Relaxed structures: Ag6SnSb

One point defect at a time was put into Ag6SnSb: Ag vacancy (site 1 of 4); Sb-on-Ag antisite (site 3 of 4); Ag vacancy (site 4 of 4). The perfect cell has 32 atoms. Its lattice was held, and the atoms relaxed.

A neutral Ag vacancy (site 1 of 4) in Ag6SnSb (Pmm2), 32-atom cell, relaxed in PBE:
{"group": "Imm2", "cell": {"a": 9.681, "b": 12.189, "c": 10.674}, "sites": [["Ag", "2a", 0, 0, 0.5868], ["Ag", "2b", 0, 0.5, 0.0851], ["Ag", "2b", 0, 0.5, 0.5893], ["Ag", "4d", 0, 0.1228, 0.8311], ["Ag", "4d", 0, 0.1233, 0.328], ["Ag", "4d", 0, 0.3756, 0.8327], ["Ag", "4d", 0, 0.3798, 0.3312], ["Ag", "8e", 0.2482, 0.3765, 0.1694], ["Ag", "8e", 0.2485, 0.1235, 0.1696], ["Ag", "8e", 0.2499, 0.2516, 0.4094], ["Sb", "4d", 0, 0.2447, 0.085], ["Sb", "4d", 0, 0.2494, 0.5822], ["Sn", "4c", 0.2445, 0, 0.9232], ["Sn", "4c", 0.2482, 0, 0.4153]]}

A neutral Sb-on-Ag antisite (site 3 of 4) in Ag6SnSb (Pmm2), 32-atom cell, relaxed in PBE:
32
Lattice="4.8406 -6.0944 5.3371 -4.8406 6.0944 5.3371 -4.8406 -6.0944 -5.3371" pbc="T T T"
Sb -2.422 -3.059 -1.777
Ag -2.412 -6.072 -1.697
Ag -4.841 -4.544 -0.859
Ag -4.841 -1.479 -0.865
Ag -7.255 -1.486 0.815
Ag -2.426 -1.486 0.815
Ag -2.401 -7.626 0.866
Ag -2.428 -4.605 0.869
Ag 0 -3.087 1.63
Ag -4.841 -3.039 1.684
Ag 0 -9.114 1.764
Sn 0 -6.09 1.782
Sn -4.841 -0.024 1.806
Sn 0 -0.142 1.95
Sb -2.315 -2.937 3.463
Sb 2.315 -2.937 3.463
Ag -2.388 -6.086 3.567
Ag 2.388 -6.086 3.567
Ag -2.429 0.023 3.64
Sb -2.418 3.035 3.56
Ag 0 -4.572 4.494
Ag -4.841 -1.491 4.493
Ag -4.841 1.498 4.47
Ag -4.841 4.549 4.457
Sb -4.841 -4.621 4.566
Ag 0 -1.538 4.562
Ag -2.374 -4.6 6.233
Ag 2.374 -4.6 6.233
Ag -2.439 -1.531 6.203
Ag -2.412 1.49 6.206
Sn 0 -0.014 7.024
Ag 0 -3.05 7.084

A neutral Ag vacancy (site 4 of 4) in Ag6SnSb (Pmm2), 32-atom cell, relaxed in PBE:
31
Lattice="4.8406 -6.0944 5.3371 -4.8406 6.0944 5.3371 -4.8406 -6.0944 -5.3371" pbc="T T T"
Sb -2.42 -9.127 -1.844
Sb -2.42 -3.062 -1.789
Ag -2.42 -6.1 -1.703
Ag -4.855 -1.53 -0.866
Ag -4.87 -4.585 -0.819
Ag -7.261 -1.514 0.84
Ag -2.42 -7.624 0.923
Ag -2.42 -4.594 0.875
Ag -2.42 -1.499 0.861
Ag 0.003 -9.135 1.715
Ag -4.862 -3.05 1.7
Ag 0.022 -3.05 1.7
Sn 0.062 -6.036 1.763
Sn -4.84 -0.003 1.782
Sn -0.001 -0.003 1.782
Ag -2.42 -6.118 3.54
Ag 2.42 -6.096 3.598
Sb -2.42 -3.032 3.566
Ag -2.42 -0.004 3.635
Sb -2.42 2.963 3.588
Ag -4.846 -4.583 4.466
Ag 0.005 -4.583 4.466
Ag -4.85 -1.514 4.507
Ag 0.01 -1.514 4.507
Ag -4.811 1.51 4.518
Ag -4.826 4.564 4.471
Ag -2.42 -4.597 6.183
Ag 2.42 -4.567 6.186
Ag -2.42 -1.456 6.22
Ag -0.003 -3.041 7.052
Sn -0.062 0.059 7.1
